Relaxed structures: Ru4CoIr7

A uniaxial stress strained Ru4CoIr7 along [010]. Positive strain is tensile. Indices refer to the conventional cell of the ordered crystal (C2). The atoms and the rest of the lattice relaxed, so that the only stress is the imposed one.

Ru4CoIr7 (C2), relaxed in HSE06:
{"group": "C2", "cell": {"a": 8.84, "b": 8.01, "c": 4.623, "beta": 99.94}, "sites": [["Co", "2b", 0, 0.9163, 0.5], ["Ir", "2a", 0, 0.084, 0], ["Ir", "2a", 0, 0.4156, 0], ["Ir", "2b", 0, 0.592, 0.5], ["Ir", "4c", 0.2479, 0.9153, 0.2505], ["Ir", "4c", 0.2479, 0.0828, 0.7466], ["Ru", "2a", 0, 0.7498, 0], ["Ru", "2b", 0, 0.2451, 0.5], ["Ru", "4c", 0.2494, 0.7506, 0.7482]]}

Ru4CoIr7 (C2), -1.2% uniaxial strain along [010], relaxed in r2SCAN:
{"group": "C2", "cell": {"a": 8.903, "b": 7.959, "c": 4.665, "beta": 99.78}, "sites": [["Co", "2b", 0, 0.9164, 0.5], ["Ir", "2a", 0, 0.0824, 0], ["Ir", "2a", 0, 0.4157, 0], ["Ir", "2b", 0, 0.5899, 0.5], ["Ir", "4c", 0.2473, 0.0822, 0.7464], ["Ir", "4c", 0.2477, 0.9154, 0.2506], ["Ru", "2a", 0, 0.7512, 0], ["Ru", "2b", 0, 0.2471, 0.5], ["Ru", "4c", 0.2487, 0.751, 0.7479]]}

Ru4CoIr7 (C2), -1.2% uniaxial strain along [010], relaxed in PBEsol:
{"group": "C2", "cell": {"a": 8.871, "b": 7.926, "c": 4.647, "beta": 99.8}, "sites": [["Co", "2b", 0, 0.9164, 0.5], ["Ir", "2a", 0, 0.0824, 0], ["Ir", "2a", 0, 0.4157, 0], ["Ir", "2b", 0, 0.5894, 0.5], ["Ir", "4c", 0.2474, 0.0824, 0.7467], ["Ir", "4c", 0.2479, 0.9155, 0.2508], ["Ru", "2a", 0, 0.7512, 0], ["Ru", "2b", 0, 0.2474, 0.5], ["Ru", "4c", 0.2486, 0.7509, 0.748]]}

Ru4CoIr7 (C2), -1.2% uniaxial strain along [010], relaxed in HSE06:
{"group": "C2", "cell": {"a": 8.854, "b": 7.914, "c": 4.637, "beta": 99.78}, "sites": [["Co", "2b", 0, 0.9169, 0.5], ["Ir", "2a", 0, 0.0833, 0], ["Ir", "2a", 0, 0.416, 0], ["Ir", "2b", 0, 0.5925, 0.5], ["Ir", "4c", 0.2478, 0.0826, 0.7466], ["Ir", "4c", 0.2484, 0.9156, 0.2504], ["Ru", "2a", 0, 0.75, 0], ["Ru", "2b", 0, 0.2441, 0.5], ["Ru", "4c", 0.2495, 0.7504, 0.7482]]}

Ru4CoIr7 (C2), -2.4% uniaxial strain along [010], relaxed in r2SCAN:
{"group": "C2", "cell": {"a": 8.916, "b": 7.863, "c": 4.681, "beta": 99.59}, "sites": [["Co", "2b", 0, 0.9168, 0.5], ["Ir", "2a", 0, 0.0821, 0], ["Ir", "2a", 0, 0.416, 0], ["Ir", "2b", 0, 0.59, 0.5], ["Ir", "4c", 0.2472, 0.082, 0.7463], ["Ir", "4c", 0.2479, 0.9157, 0.2507], ["Ru", "2a", 0, 0.7513, 0], ["Ru", "2b", 0, 0.2466, 0.5], ["Ru", "4c", 0.2488, 0.7509, 0.7479]]}

Ru4CoIr7 (C2), -2.4% uniaxial strain along [010], relaxed in PBEsol:
{"group": "C2", "cell": {"a": 8.882, "b": 7.83, "c": 4.663, "beta": 99.6}, "sites": [["Co", "2b", 0, 0.9167, 0.5], ["Ir", "2a", 0, 0.0821, 0], ["Ir", "2a", 0, 0.416, 0], ["Ir", "2b", 0, 0.5896, 0.5], ["Ir", "4c", 0.2473, 0.0822, 0.7467], ["Ir", "4c", 0.248, 0.9157, 0.2508], ["Ru", "2a", 0, 0.7512, 0], ["Ru", "2b", 0, 0.2469, 0.5], ["Ru", "4c", 0.2487, 0.7508, 0.748]]}

Ru4CoIr7 (C2), -2.4% uniaxial strain along [010], relaxed in HSE06:
{"group": "C2", "cell": {"a": 8.868, "b": 7.817, "c": 4.652, "beta": 99.62}, "sites": [["Co", "2b", 0, 0.9173, 0.5], ["Ir", "2a", 0, 0.0828, 0], ["Ir", "2a", 0, 0.4162, 0], ["Ir", "2b", 0, 0.5927, 0.5], ["Ir", "4c", 0.2478, 0.0824, 0.7464], ["Ir", "4c", 0.2489, 0.9158, 0.2504], ["Ru", "2a", 0, 0.7502, 0], ["Ru", "2b", 0, 0.2436, 0.5], ["Ru", "4c", 0.2497, 0.7504, 0.7482]]}

Ru4CoIr7 (C2), -3.6% uniaxial strain along [010], relaxed in r2SCAN:
{"group": "C2", "cell": {"a": 8.928, "b": 7.766, "c": 4.697, "beta": 99.38}, "sites": [["Co", "2b", 0, 0.9171, 0.5], ["Ir", "2a", 0, 0.0818, 0], ["Ir", "2a", 0, 0.4162, 0], ["Ir", "2b", 0, 0.5902, 0.5], ["Ir", "4c", 0.2471, 0.0819, 0.7463], ["Ir", "4c", 0.2481, 0.9159, 0.2506], ["Ru", "2a", 0, 0.7513, 0], ["Ru", "2b", 0, 0.2462, 0.5], ["Ru", "4c", 0.2488, 0.7508, 0.7479]]}

Ru4CoIr7 (C2), -3.6% uniaxial strain along [010], relaxed in PBEsol:
{"group": "C2", "cell": {"a": 8.894, "b": 7.734, "c": 4.68, "beta": 99.38}, "sites": [["Co", "2b", 0, 0.917, 0.5], ["Ir", "2a", 0, 0.0818, 0], ["Ir", "2a", 0, 0.4162, 0], ["Ir", "2b", 0, 0.5898, 0.5], ["Ir", "4c", 0.2473, 0.0821, 0.7467], ["Ir", "4c", 0.2481, 0.916, 0.2507], ["Ru", "2a", 0, 0.7513, 0], ["Ru", "2b", 0, 0.2464, 0.5], ["Ru", "4c", 0.2488, 0.7507, 0.7481]]}

Ru4CoIr7 (C2), -3.6% uniaxial strain along [010], relaxed in HSE06:
{"group": "C2", "cell": {"a": 8.881, "b": 7.721, "c": 4.668, "beta": 99.44}, "sites": [["Co", "2b", 0, 0.9176, 0.5], ["Ir", "2a", 0, 0.0823, 0], ["Ir", "2a", 0, 0.4164, 0], ["Ir", "2b", 0, 0.5927, 0.5], ["Ir", "4c", 0.2476, 0.0821, 0.7461], ["Ir", "4c", 0.2492, 0.916, 0.2504], ["Ru", "2a", 0, 0.7505, 0], ["Ru", "2b", 0, 0.2434, 0.5], ["Ru", "4c", 0.2497, 0.7504, 0.7481]]}

Ru4CoIr7 (C2), -3.6% uniaxial strain along [010], other dimensions held, relaxed in r2SCAN:
{"group": "C2", "cell": {"a": 8.89, "b": 7.766, "c": 4.65, "beta": 99.96}, "sites": [["Co", "2b", 0, 0.9169, 0.5], ["Ir", "2a", 0, 0.0817, 0], ["Ir", "2a", 0, 0.4161, 0], ["Ir", "2b", 0, 0.5901, 0.5], ["Ir", "4c", 0.247, 0.0819, 0.7464], ["Ir", "4c", 0.2483, 0.9158, 0.2507], ["Ru", "2a", 0, 0.7515, 0], ["Ru", "2b", 0, 0.2464, 0.5], ["Ru", "4c", 0.2486, 0.751, 0.7478]]}

Ru4CoIr7 (C2), -3.6% uniaxial strain along [010], other dimensions held, relaxed in PBEsol:
{"group": "C2", "cell": {"a": 8.858, "b": 7.734, "c": 4.632, "beta": 99.98}, "sites": [["Co", "2b", 0, 0.9168, 0.5], ["Ir", "2a", 0, 0.0818, 0], ["Ir", "2a", 0, 0.4161, 0], ["Ir", "2b", 0, 0.5897, 0.5], ["Ir", "4c", 0.2471, 0.0821, 0.7467], ["Ir", "4c", 0.2483, 0.9158, 0.2508], ["Ru", "2a", 0, 0.7515, 0], ["Ru", "2b", 0, 0.2466, 0.5], ["Ru", "4c", 0.2485, 0.7509, 0.748]]}

Ru4CoIr7 (C2), -3.6% uniaxial strain along [010], other dimensions held, relaxed in HSE06:
{"group": "C2", "cell": {"a": 8.839, "b": 7.721, "c": 4.623, "beta": 99.94}, "sites": [["Co", "2b", 0, 0.9173, 0.5], ["Ir", "2a", 0, 0.0822, 0], ["Ir", "2a", 0, 0.4162, 0], ["Ir", "2b", 0, 0.5921, 0.5], ["Ir", "4c", 0.2475, 0.0822, 0.7462], ["Ir", "4c", 0.249, 0.9158, 0.2505], ["Ru", "2a", 0, 0.7508, 0], ["Ru", "2b", 0, 0.2441, 0.5], ["Ru", "4c", 0.2493, 0.7506, 0.748]]}
